Magnetic moments of La9Mn8Fe2As10 (Immm)

The starting structure is that of Er9Fe10Ge10 (Immm), with the Fe on one of its sites replaced by Mn, Ge replaced by As, and Er replaced by La.

Method
VASP relaxed the atoms and the lattice in PBE, with PBE PAW potentials (Mn_pv, Fe_pv, As, La), a 520 eV cutoff, Gaussian smearing of 0.1 eV and 5×5×5 k-points along the computed cell's own vectors. The spins are collinear and spin–orbit coupling is left out, so no moment has an orbital part. An atom's moment is the part within a sphere round it, so the atoms' moments needn't add up to the cell's. In a test, such moments on V to Ni lay typically 0.2 to 0.4 μB from measured ordered moments. In a test, a search of spin orders like the one below ended with antiparallel spins for three in four known antiferromagnets, and with parallel ones for seven in eight ferromagnets.

Computing times, on virtual CPUs of a shared server
Method | k-points | Work | Runs | Total CPU time
PBE (VASP) | 5×5×5 | 1 cell of 29 atoms, relaxed | 5 | 70 h
A total includes any relaxation, mostly from another method's geometry, and further runs for band edges, spin states, other properties or references, whose cells and meshes can differ.

The PBE formation energy is against the pure elements, each relaxed by the same method, and has no fitted corrections. In a test on known compounds, such values lay typically 0.05 eV per atom from measured enthalpies, and over 0.18 in one case of ten. It doesn't show whether the crystal is stable against other compounds.

Structure
The crystal is orthorhombic (Immm). Its 29-atom cell in fractional coordinates:
a, b, c = 5.821, 10.538, 10.538 Å; α, β, γ = 90.85°, 73.97°, 106.03°
Mn 0.3783 0.7915 0.5177
Mn 0.1045 0.2085 0.4823
Mn 0.8955 0.4823 0.2085
Mn 0.6217 0.5177 0.7915
Mn 0.6217 0.2085 0.4823
Mn 0.8955 0.7915 0.5177
Mn 0.1045 0.5177 0.7915
Mn 0.3783 0.4823 0.2085
Fe 0 0.5893 0.5893
Fe 0 0.4107 0.4107
As 0.2483 0 0
As 0.7517 0 0
As 0.2141 0.0126 0.5843
As 0.7859 0.9874 0.4157
As 0.2141 0.4157 0.9874
As 0.7859 0.5843 0.0126
As 0.5 0.7134 0.7134
As 0.5 0.2866 0.2866
As 0.8402 0.3402 0.6598
As 0.1598 0.6598 0.3402
La 0.6501 0.0144 0.7143
La 0.3499 0.9856 0.2857
La 0.6501 0.2857 0.9856
La 0.3499 0.7143 0.0144
La 0 0.8039 0.8039
La 0 0.1961 0.1961
La 0.2175 0.2175 0.7825
La 0.7825 0.7825 0.2175
La 0.5 0.5 0.5

Spin moments in μB, in the same order of atoms:
PBE: 3.15 3.15 3.15 3.15 3.15 3.15 3.15 3.15 2.10 2.10 0.01 0.01 −0.01 −0.01 −0.01 −0.01 −0.02 −0.02 −0.03 −0.03 −0.10 −0.10 −0.10 −0.10 −0.12 −0.12 −0.15 −0.15 −0.21

Results
Property | Method and value
Net spin moment of the 29-atom cell | PBE gives 27.91 μB
Formation energy | PBE gives −0.658 eV/atom
Volume | PBE gives 20.54 Å³ per atom

In PBE the state given has parallel spins, and no gap or one of under 0.1 eV. Its spins started with sizes of 4 μB on Mn and 3 μB on Fe. The crystal was first relaxed from a start with parallel spins, and two other patterns of signs were then tried at that geometry. The first state is the one given. The nearest other had antiparallel spins that cancel, and lay 16 meV per atom of Fe or Mn above it. An order that wasn't tried may lie lower. The relaxation kept the symmetry of the atoms and their starting spins. Any distortions of under 0.02 Å were then averaged out.